Relaxed structures: PbSeO3

A uniaxial stress strained PbSeO3 along [100]. Positive strain is tensile. The atoms and the rest of the lattice relaxed, so that the only stress is the imposed one.

PbSeO3 (P21/m), -0.5% uniaxial strain along [100], relaxed in rev-vdW-DF2 (VASP):
{"group": "P2_1/m", "cell": {"a": 4.5, "b": 5.574, "c": 6.622, "beta": 106.52}, "sites": [["O", "2e", 0.3111, 0.25, 0.8861], ["O", "4f", 0.1965, 0.512, 0.3329], ["Pb", "2e", 0.3571, 0.75, 0.6961], ["Se", "2e", 0.0842, 0.75, 0.1568]]}

PbSeO3 (P21/m), +0.5% uniaxial strain along [100], relaxed in rev-vdW-DF2 (VASP):
{"group": "P2_1/m", "cell": {"a": 4.545, "b": 5.553, "c": 6.607, "beta": 106.69}, "sites": [["O", "2e", 0.3075, 0.25, 0.8842], ["O", "4f", 0.1978, 0.5111, 0.3333], ["Pb", "2e", 0.3593, 0.75, 0.6969], ["Se", "2e", 0.0839, 0.75, 0.1572]]}

PbSeO3 (P21/m), +1% uniaxial strain along [100], relaxed in rev-vdW-DF2 (VASP):
{"group": "P2_1/m", "cell": {"a": 4.568, "b": 5.543, "c": 6.599, "beta": 106.77}, "sites": [["O", "2e", 0.3057, 0.25, 0.8832], ["O", "4f", 0.1986, 0.5107, 0.3335], ["Pb", "2e", 0.3604, 0.75, 0.6973], ["Se", "2e", 0.0838, 0.75, 0.1573]]}

PbSeO3 (P21/m), +1% uniaxial strain along [100], other dimensions held, relaxed in rev-vdW-DF2 (VASP):
{"group": "P2_1/m", "cell": {"a": 4.568, "b": 5.563, "c": 6.62, "beta": 106.76}, "sites": [["O", "2e", 0.3048, 0.25, 0.8842], ["O", "4f", 0.1989, 0.5115, 0.3336], ["Pb", "2e", 0.3616, 0.75, 0.6967], ["Se", "2e", 0.0848, 0.75, 0.1576]]}
